Relaxed structures: Hf2S3Se

In a sheet of Hf2S3Se, one Se atom in 6 was replaced by P or Te. All runs used one cell of 36 atoms, in which the atoms and the in-plane lattice relaxed.

A sheet of Hf2S3Se, relaxed in r2SCAN (VASP):
36
Lattice="11.0039 6.3531 0 -11.0039 6.3531 0 0 0 16.2705" pbc="T T F"
Se -3.668 2.118 6.521
Se 3.668 2.118 6.521
Se 0 8.471 6.521
S 0 2.124 6.727
S -9.165 5.291 6.727
S -5.507 5.291 6.727
S -1.829 5.291 6.727
S 1.829 5.291 6.727
S 5.507 5.291 6.727
S 9.165 5.291 6.727
S -3.668 8.477 6.727
S 3.668 8.477 6.727
Hf 0 0 8.135
Hf -5.502 3.177 8.135
Hf -1.834 3.177 8.135
Hf 1.834 3.177 8.135
Hf 5.502 3.177 8.135
Hf -7.336 6.353 8.135
Hf -3.668 6.353 8.135
Hf 0 6.353 8.135
Hf 3.668 6.353 8.135
Hf 7.336 6.353 8.135
Hf -1.834 9.53 8.135
Hf 1.834 9.53 8.135
S -1.839 1.062 9.544
S 1.839 1.062 9.544
S -3.668 4.229 9.544
S 3.668 4.229 9.544
S -5.507 7.415 9.544
S -1.829 7.415 9.544
S 1.829 7.415 9.544
S 5.507 7.415 9.544
S 0 10.583 9.544
Se -7.336 4.235 9.75
Se 0 4.235 9.75
Se 7.336 4.235 9.75

A sheet of Hf2S3Se, relaxed in PBEsol (VASP):
36
Lattice="10.8502 6.2644 0 -10.8502 6.2644 0 0 0 16.2705" pbc="T T F"
Se -3.617 2.088 6.505
Se 3.617 2.088 6.505
Se 0 8.352 6.505
S 0 2.093 6.71
S -9.038 5.218 6.71
S -5.429 5.218 6.71
S -1.804 5.218 6.71
S 1.804 5.218 6.71
S 5.429 5.218 6.71
S 9.038 5.218 6.71
S -3.617 8.357 6.71
S 3.617 8.357 6.71
Hf 0 0 8.135
Hf -5.425 3.132 8.135
Hf -1.808 3.132 8.135
Hf 1.808 3.132 8.135
Hf 5.425 3.132 8.135
Hf -7.233 6.264 8.135
Hf -3.617 6.264 8.135
Hf 0 6.264 8.135
Hf 3.617 6.264 8.135
Hf 7.233 6.264 8.135
Hf -1.808 9.397 8.135
Hf 1.808 9.397 8.135
S -1.813 1.047 9.561
S 1.813 1.047 9.561
S -3.617 4.171 9.561
S 3.617 4.171 9.561
S -5.429 7.311 9.561
S -1.804 7.311 9.561
S 1.804 7.311 9.561
S 5.429 7.311 9.561
S 0 10.436 9.561
Se -7.233 4.176 9.766
Se 0 4.176 9.766
Se 7.233 4.176 9.766

A sheet of Hf2S3Se, relaxed in HSE03 (VASP):
36
Lattice="10.9772 6.3377 0 -10.9772 6.3377 0 0 0 16.2705" pbc="T T F"
Se -3.659 2.113 6.518
Se 3.659 2.113 6.518
Se 0 8.45 6.518
S 0 2.118 6.725
S -9.143 5.278 6.725
S -5.494 5.278 6.725
S -1.824 5.278 6.725
S 1.824 5.278 6.725
S 5.494 5.278 6.725
S 9.143 5.278 6.725
S -3.659 8.456 6.725
S 3.659 8.456 6.725
Hf 0 0 8.135
Hf -5.489 3.169 8.135
Hf -1.83 3.169 8.135
Hf 1.83 3.169 8.135
Hf 5.489 3.169 8.135
Hf -7.318 6.338 8.135
Hf -3.659 6.338 8.135
Hf 0 6.338 8.135
Hf 3.659 6.338 8.135
Hf 7.318 6.338 8.135
Hf -1.83 9.507 8.135
Hf 1.83 9.507 8.135
S -1.835 1.059 9.546
S 1.835 1.059 9.546
S -3.659 4.219 9.546
S 3.659 4.219 9.546
S -5.494 7.397 9.546
S -1.824 7.397 9.546
S 1.824 7.397 9.546
S 5.494 7.397 9.546
S 0 10.557 9.546
Se -7.318 4.225 9.752
Se 0 4.225 9.752
Se 7.318 4.225 9.752

A sheet of Hf2S3Se, relaxed in HSE06 (VASP):
36
Lattice="10.9726 6.335 0 -10.9726 6.335 0 0 0 16.2705" pbc="T T F"
Se -3.658 2.112 6.519
Se 3.658 2.112 6.519
Se 0 8.447 6.519
S 0 2.118 6.725
S -9.139 5.276 6.725
S -5.491 5.276 6.725
S -1.824 5.276 6.725
S 1.824 5.276 6.725
S 5.491 5.276 6.725
S 9.139 5.276 6.725
S -3.658 8.453 6.725
S 3.658 8.453 6.725
Hf 0 0 8.135
Hf -5.486 3.168 8.135
Hf -1.829 3.168 8.135
Hf 1.829 3.168 8.135
Hf 5.486 3.168 8.135
Hf -7.315 6.335 8.135
Hf -3.658 6.335 8.135
Hf 0 6.335 8.135
Hf 3.658 6.335 8.135
Hf 7.315 6.335 8.135
Hf -1.829 9.503 8.135
Hf 1.829 9.503 8.135
S -1.834 1.059 9.546
S 1.834 1.059 9.546
S -3.658 4.217 9.546
S 3.658 4.217 9.546
S -5.491 7.394 9.546
S -1.824 7.394 9.546
S 1.824 7.394 9.546
S 5.491 7.394 9.546
S 0 10.552 9.546
Se -7.315 4.223 9.751
Se 0 4.223 9.751
Se 7.315 4.223 9.751

P substituting for Se in a sheet of Hf2S3Se, 1 in 6, relaxed in r2SCAN (VASP):
36
Lattice="10.9579 6.3265 0 -10.9579 6.3265 0 0 0 16.2705" pbc="T T F"
Se -3.641 2.116 6.513
Se 3.641 2.116 6.513
Se 0 8.422 6.513
S 0 2.088 6.703
S -5.489 5.271 6.72
S -1.844 5.283 6.703
S 1.844 5.283 6.703
S 5.489 5.271 6.72
S -3.657 8.444 6.72
S 3.657 8.444 6.72
S -1.832 11.59 6.72
S 1.832 11.59 6.72
Hf 0 0.006 8.136
Hf -5.463 3.166 8.135
Hf 5.463 3.166 8.135
Hf -7.315 6.339 8.135
Hf -3.647 6.323 8.136
Hf 3.647 6.323 8.136
Hf 7.315 6.339 8.135
Hf -1.821 9.475 8.135
Hf 1.821 9.475 8.135
Hf -1.766 3.198 8.169
Hf 1.766 3.198 8.169
Hf 0 6.257 8.169
S -1.825 1.053 9.559
S 1.825 1.053 9.559
S -3.653 4.22 9.559
S 3.653 4.22 9.559
S -5.491 7.388 9.551
S -1.828 7.38 9.559
S 1.828 7.38 9.559
S 5.491 7.388 9.551
S 0 10.53 9.551
P 0 4.218 9.653
Se -7.305 4.218 9.757
Se 7.305 4.218 9.757

P substituting for Se in a sheet of Hf2S3Se, 1 in 6, relaxed in PBEsol (VASP):
36
Lattice="10.7967 6.2335 0 -10.7967 6.2335 0 0 0 16.2705" pbc="T T F"
Se -3.581 2.088 6.497
Se 3.581 2.088 6.497
Se 0 8.29 6.497
S 0 2.058 6.688
S -5.408 5.195 6.7
S -1.817 5.205 6.688
S 1.817 5.205 6.688
S 5.408 5.195 6.7
S -3.604 8.319 6.7
S 3.604 8.319 6.7
S -1.804 11.419 6.7
S 1.804 11.419 6.7
Hf 0 0.005 8.135
Hf -5.382 3.121 8.133
Hf 5.382 3.121 8.133
Hf -7.209 6.245 8.133
Hf -3.594 6.231 8.135
Hf 3.594 6.231 8.135
Hf 7.209 6.245 8.133
Hf -1.795 9.335 8.133
Hf 1.795 9.335 8.133
Hf -1.745 3.148 8.173
Hf 1.745 3.148 8.173
Hf 0 6.17 8.173
S -3.602 4.16 9.579
S 3.602 4.16 9.579
S -8.999 7.268 9.579
S -5.41 7.279 9.568
S -1.804 7.273 9.579
S 1.804 7.273 9.579
S 5.41 7.279 9.568
S 8.999 7.268 9.579
S 0 10.376 9.568
P 0 4.156 9.674
Se -7.198 4.156 9.771
Se 7.198 4.156 9.771

Te substituting for Se in a sheet of Hf2S3Se, 1 in 6, relaxed in r2SCAN (VASP):
36
Lattice="11.0272 6.3665 0 -11.0272 6.3665 0 0 0 16.2705" pbc="T T F"
Se -3.674 2.123 6.514
Se 3.674 2.123 6.514
Se 0 8.487 6.514
S -9.187 5.308 6.707
S -5.513 5.302 6.707
S 5.513 5.302 6.707
S 9.187 5.308 6.707
S -3.672 8.49 6.707
S 3.672 8.49 6.707
S 0 2.153 6.759
S -1.811 5.29 6.759
S 1.811 5.29 6.759
Hf -1.862 3.169 8.149
Hf 1.862 3.169 8.149
Hf -7.349 6.361 8.112
Hf -3.679 6.369 8.128
Hf 0 6.395 8.149
Hf 3.679 6.369 8.128
Hf 7.349 6.361 8.112
Hf -5.508 9.55 8.112
Hf -1.841 9.555 8.112
Hf 1.841 9.555 8.112
Hf 5.508 9.55 8.112
Hf 0 12.729 8.128
S -3.706 4.243 9.534
S 3.706 4.243 9.534
S -9.173 7.402 9.534
S -5.521 7.432 9.522
S 5.521 7.432 9.522
S 9.173 7.402 9.534
S -1.852 7.454 9.534
S 1.852 7.454 9.534
S 0 10.602 9.522
Se -7.351 4.244 9.726
Se 7.351 4.244 9.726
Te 0 4.244 10.073

Te substituting for Se in a sheet of Hf2S3Se, 1 in 6, relaxed in PBEsol (VASP):
36
Lattice="10.8701 6.2759 0 -10.8701 6.2759 0 0 0 16.2705" pbc="T T F"
Se -3.624 2.092 6.499
Se 3.624 2.092 6.499
Se 0 8.369 6.499
S 0 2.119 6.735
S -9.056 5.232 6.693
S -5.435 5.227 6.693
S -1.788 5.216 6.735
S 1.788 5.216 6.735
S 5.435 5.227 6.693
S 9.056 5.232 6.693
S -3.62 8.369 6.693
S 3.62 8.369 6.693
Hf -1.835 3.125 8.14
Hf 1.835 3.125 8.14
Hf -7.245 6.271 8.116
Hf -3.627 6.278 8.128
Hf 0 6.302 8.14
Hf 3.627 6.278 8.128
Hf 7.245 6.271 8.116
Hf -5.43 9.415 8.116
Hf -1.815 9.418 8.116
Hf 1.815 9.418 8.116
Hf 5.43 9.415 8.116
Hf 0 12.547 8.128
S -5.442 7.326 9.542
S 5.442 7.326 9.542
S 0 10.452 9.542
S -3.648 4.185 9.552
S 3.648 4.185 9.552
S -9.047 7.3 9.552
S -1.825 7.343 9.552
S 1.825 7.343 9.552
S 9.047 7.3 9.552
Se -7.247 4.184 9.748
Se 7.247 4.184 9.748
Te 0 4.184 10.073

Te substituting for Se in a sheet of Hf2S3Se, 1 in 6, relaxed in HSE03 (VASP):
36
Lattice="10.9996 6.3506 0 -10.9996 6.3506 0 0 0 16.2705" pbc="T T F"
Se -3.666 2.117 6.512
Se 3.666 2.117 6.512
Se 0 8.467 6.512
S -9.164 5.295 6.706
S -5.499 5.289 6.706
S 5.499 5.289 6.706
S 9.164 5.295 6.706
S -3.663 8.468 6.706
S 3.663 8.468 6.706
S 0 2.147 6.755
S -1.807 5.277 6.755
S 1.807 5.277 6.755
Hf -1.857 3.161 8.147
Hf 1.857 3.161 8.147
Hf -7.33 6.346 8.113
Hf 7.33 6.346 8.113
Hf -3.669 6.352 8.128
Hf 0 6.378 8.147
Hf 3.669 6.352 8.128
Hf -5.494 9.526 8.113
Hf -1.836 9.531 8.113
Hf 1.836 9.531 8.113
Hf 5.494 9.526 8.113
Hf 0 12.698 8.128
S -3.695 4.233 9.537
S 3.695 4.233 9.537
S -9.151 7.385 9.537
S -5.507 7.413 9.525
S -1.847 7.435 9.537
S 1.847 7.435 9.537
S 5.507 7.413 9.525
S 9.151 7.385 9.537
S 0 10.576 9.525
Se -7.333 4.234 9.73
Se 7.333 4.234 9.73
Te 0 4.234 10.07

Te substituting for Se in a sheet of Hf2S3Se, 1 in 6, relaxed in HSE06 (VASP):
36
Lattice="10.9915 6.3459 0 -10.9915 6.3459 0 0 0 16.2705" pbc="T T F"
Se -3.663 2.116 6.512
Se 3.663 2.116 6.512
Se 0 8.46 6.512
S -9.157 5.291 6.706
S -5.494 5.285 6.706
S 5.494 5.285 6.706
S 9.157 5.291 6.706
S -3.66 8.462 6.706
S 3.66 8.462 6.706
S 0 2.145 6.755
S -1.806 5.273 6.755
S 1.806 5.273 6.755
Hf -1.856 3.159 8.148
Hf 1.856 3.159 8.148
Hf -7.325 6.341 8.113
Hf -3.666 6.347 8.128
Hf 3.666 6.347 8.128
Hf 7.325 6.341 8.113
Hf 0 6.374 8.148
Hf -5.49 9.519 8.113
Hf -1.835 9.524 8.113
Hf 1.835 9.524 8.113
Hf 5.49 9.519 8.113
Hf 0 12.689 8.128
S -3.693 4.229 9.537
S 3.693 4.229 9.537
S -9.144 7.379 9.537
S -5.503 7.408 9.525
S -1.845 7.429 9.537
S 1.845 7.429 9.537
S 5.503 7.408 9.525
S 9.144 7.379 9.537
S 0 10.568 9.525
Se -7.328 4.231 9.729
Se 7.328 4.231 9.729
Te 0 4.231 10.069
